Cu2HgSiS4 (I-42m)

The starting structure is a calculated one from the Alexandria database (agm002188176).

How was it computed?
The geometry is from HSE06 (VASP, 500 eV cutoff) under symmetry constraints. Values from r2SCAN (VASP) and the machine-learned potential PET-MAD-S 1.6+D3(BJ) follow a separate relaxation.

Computing times, on virtual CPUs of a shared Intel Xeon server
Method | k-points | One run
HSE06 (VASP) | 3×3×3 | not given
r2SCAN (VASP) | 7×7×7 | not given
OFR2 (VASP) | 7×7×7 | not given
r2SCAN+D3(BJ) (GPAW) | 7×7×7 | 4.6 min on 4 CPUs
r2SCANh (VASP) | 4×4×4 | not given
PET-MAD-S 1.6+D3(BJ) | n/a | under 1 s on 1 CPU
One run is the wall time to compute the 8-atom cell from scratch, at fixed geometry with those k-points, plus any analysis of its bands, orbitals and charges, which differs between methods. Semilocal runs correct the energies, forces and stresses of HSE06 (VASP) for a coarse k-mesh, and a single run's time leaves them out.

Spin-orbit coupling is left out of the properties listed below, though the crystal holds Hg. The formation energy's elemental references include the S8 molecule. The HSE06 k-mesh is coarse, which can put its gap about 0.05 eV off.

What does the calculation predict?
Property | HSE06 | r2SCAN | PET-MAD-S 1.6+D3(BJ)
Band gap (eV) | 1.67 | 0.70 | n/a
Formation energy (eV/atom) | −0.511 | −0.501 | −0.557
Volume per atom (Å³) | 19.51 | 19.20 | 18.85
Bulk modulus (GPa) | n/a | n/a | 79
Harmonic-mean electron mass (m_e) | 0.215 | 0.179 | n/a
Harmonic-mean hole mass (m_e) | 0.54 | 0.46 | n/a

In HSE06 the gap is direct; the valence edge is mainly Cu d and S p; the conduction edge is mainly Hg s and S s.

What is known of its stability?
At 0 K, PBEsol in the program VASP finds no imaginary vibration at the zone centre.

Where are the atoms?
The crystal is tetragonal (I-42m). Its primitive cell in POSCAR format:
Cu2HgSiS4
1.0
-2.7359 2.7359 5.2121
2.7359 -2.7359 5.2121
2.7359 2.7359 -5.2121
Si S Cu Hg
1 4 2 1
Direct
0.5 0.5 0
0.1558 0.5888 0
0.4112 0.4112 0.567
0.5888 0.1558 0
0.8442 0.8442 0.433
0.25 0.75 0.5
0.75 0.25 0.5
0 0 0